Crystal record: Mg4SnSSe4 (R3m)

Mg4SnSSe4 was derived from Pb4SnSSe4 (R3m; itself made from Pb4SnSe5 by substitution) by replacing Pb by Mg.

Structure relaxed by PBEsol in our DFT code. Relaxed separately: the hybrid HSE06 (our DFT code), the machine-learned potential PET-MAD-S 1.6 and r2SCAN (our DFT code).

Computing times, on virtual CPUs of a shared AMD EPYC server
Method | k-points | One run
PBEsol (our DFT code) | 9×9×9 | 2.5 min on 1 CPU
r2SCAN (our DFT code) | 9×9×9 | 1.8 min on 1 CPU
HSE06 (our DFT code) | 9×9×9 | 74 s on 16 CPUs
HSE06 (VASP) | 5×5×5 | not given
PET-MAD-S 1.6 | n/a | under 1 s on 1 CPU
One run is the wall time to compute the 10-atom cell from scratch, at fixed geometry with those k-points, plus any analysis of its bands, orbitals and charges, which differs between methods.

The formation energy's elemental references include the S8 molecule.

Trigonal, R3m (No. 160, hexagonal axes), with a = 3.889 Å, c = 48.119 Å
S 3a (0, 0, 0.2937)
Se 3a (0, 0, 0.5004), 3a (0, 0, 0.8988), 3a (0, 0, 0.7043), 3a (0, 0, 0.1020)
Sn 3a (0, 0, 0.9980)
Mg 3a (0, 0, 0.4031), 3a (0, 0, 0.8015), 3a (0, 0, 0.1999), 3a (0, 0, 0.5983)

Sn has 3 S at 2.88 and 3 Se at 2.95 Å.

Property | PBEsol | HSE06 | PET-MAD-S 1.6 | r2SCAN
Band gap (eV) | 0.98 | 1.63 | n/a | 1.48
Formation energy (eV/atom) | −1.100 | −1.186 | −1.258 | −1.243
Volume per atom (Å³) | 21.01 | 21.29 | 21.35 | 21.37
Bulk modulus (GPa) | n/a | n/a | 64 | n/a
Harmonic-mean electron mass (m_e) | n/a | 0.283 | n/a | 0.303
Harmonic-mean hole mass (m_e) | n/a | 0.66 | n/a | 0.71
Highest TO phonon at Γ (cm⁻¹) | 321 | n/a | 333 | 328

In PBEsol the gap is indirect; the valence edge is mainly Se p and S p; the conduction edge is mainly Mg s and Sn p.

At 0 K, PBEsol finds no imaginary vibration at the zone centre.